Computed properties of Zn2Al2N2SO (Pm)

Zn2Al2N2SO was built from ZnGaNO (Pmc21) by replacing 50% of the O by S in an ordered pattern, then replacing Ga by Al.

PBEsol: plane-wave DFT (VASP), gave the structure
HSE06: hybrid DFT (VASP), at the PBEsol geometry
SevenNet-l3i5: machine-learned potential, relaxed for itself
r2SCAN: meta-GGA DFT (VASP), relaxed for itself

Computing times, on virtual CPUs of a shared AMD EPYC server
Method | k-points | One run
PBEsol (VASP) | 8×4×5 | 1.8 min on 1 CPU
r2SCAN (VASP) | 8×4×5 | 4.3 min on 2 CPUs
MS1 (VASP) | 8×4×5 | 6 min on 2 CPUs
PBE0-1/3 (VASP) | 4×3×3 | 5.2 min on 6 CPUs
HSE06 (VASP) | 5×3×3 | 7.2 min on 6 CPUs
SevenNet-l3i5 | n/a | under 1 s on 1 CPU
One run is the wall time to compute the 8-atom cell from scratch, at fixed geometry with those k-points, plus any analysis of its bands, orbitals and charges, which differs between methods. Semilocal runs correct the energies, forces and stresses of HSE06 (VASP) for a coarse k-mesh, and a single run's time leaves them out.

The formation energy's elemental references include the S8 molecule. The HSE06 k-mesh is coarse, which can put its gap about 0.1 eV off.

Monoclinic, Pm (No. 6), with a = 5.466 Å, b = 3.239 Å, c = 5.806 Å, β = 92.0°
N 1a (0.375, 0, 0.823), 1a (0.890, 0, 0.185)
S 1b (0.847, 1/2, 0.653)
O 1b (0.341, 1/2, 0.356)
Zn 1a (0.023, 0, 0.877), 1a (0.529, 0, 0.138)
Al 1b (0.432, 1/2, 0.667), 1b (0.007, 1/2, 0.301)

Al has 2 N at 1.86 to 1.89, 1 O at 1.84 to 1.86 and 1 S at 2.25 to 2.27 Å.

Property | PBEsol | HSE06 | SevenNet-l3i5 | r2SCAN
Band gap (eV) | 0.86 | 2.10 | n/a | 1.38
Formation energy (eV/atom) | −1.147 | n/a | −1.088 | −1.295
Volume per atom (Å³) | 12.84 | n/a | 13.28 | 12.89
Bulk modulus (GPa) | 125 | n/a | 113 | n/a
Harmonic-mean electron mass (m_e) | 0.235 | 0.271 | n/a | 0.268
Harmonic-mean hole mass (m_e) | 0.53 | 0.56 | n/a | 0.57

In PBEsol the gap is direct; the valence edge is mainly S p. PBE0-1/3 typically makes a semiconductor's gap 1.1 eV too wide. The hybrid PBE0-1/3 in the program VASP disagrees on the band gap, giving 3.46 eV.

At 0 K, PBEsol finds no imaginary vibration at the zone centre.